Crystal record: Al5P3As2 (I-4m2)

Al5P3As2 was modelled from Ga5P3As2 (I-4m2; itself made from GaP by substitution) by replacing Ga by Al.

VASP relaxed the cell in PBE, with PBE PAW potentials (Al, P, As), a 450 eV cutoff, Gaussian smearing of 0.02 eV. That geometry also served for the hybrid HSE06 (VASP). A copy was also relaxed with the machine-learned potential PET-OMAD-S+D3(BJ).

Computing times, on virtual CPUs of a shared server
Method | k-points | One run
PBE (VASP) | 6×6×6 | 92 s on 1 CPU
LAK (VASP) | 6×6×6 | 2.5 min on 2 CPUs
HSE06 (VASP) | 4×4×4 | 7.2 min on 4 CPUs
PET-OMAD-S+D3(BJ) | n/a | under 1 s on 1 CPU
One run is the wall time to compute the 10-atom cell from scratch, at fixed geometry with those k-points, plus any analysis of its bands, orbitals and charges, which differs between methods.

The formation energy's elemental references include orthorhombic P.

The crystal is tetragonal (I-4m2). Its primitive cell in JSON:
{"lattice_angstrom": [[0.0, -3.958, 0.0], [-3.958, 0.0, 0.0], [1.979, -1.979, -13.9723]], "species": ["P", "P", "P", "Al", "Al", "Al", "Al", "Al", "As", "As"], "fractional": [[0.0485, 0.4515, 0.9031], [0.4515, 0.0485, 0.0969], [0.25, 0.25, 0.5], [0.7014, 0.2986, 0.5971], [0.097, 0.903, 0.8061], [0.5, 0.5, 0.0], [0.903, 0.097, 0.1939], [0.2986, 0.7014, 0.4029], [0.8508, 0.6492, 0.2984], [0.6492, 0.8508, 0.7016]]}

Property | Method and value
Band gap (eV) | PBE gives 1.47, HSE06 gives 2.16
Formation energy (eV/atom) | PBE gives −0.565, PET-OMAD-S+D3(BJ) gives −0.446
Volume per atom (Å³) | PBE gives 21.89, PET-OMAD-S+D3(BJ) gives 20.84
Bulk modulus (GPa) | PBE gives 76, PET-OMAD-S+D3(BJ) gives 81

In PBE the gap is indirect; the valence edge is mainly As p and P p.

At 0 K, PBE finds no imaginary vibration at the zone centre.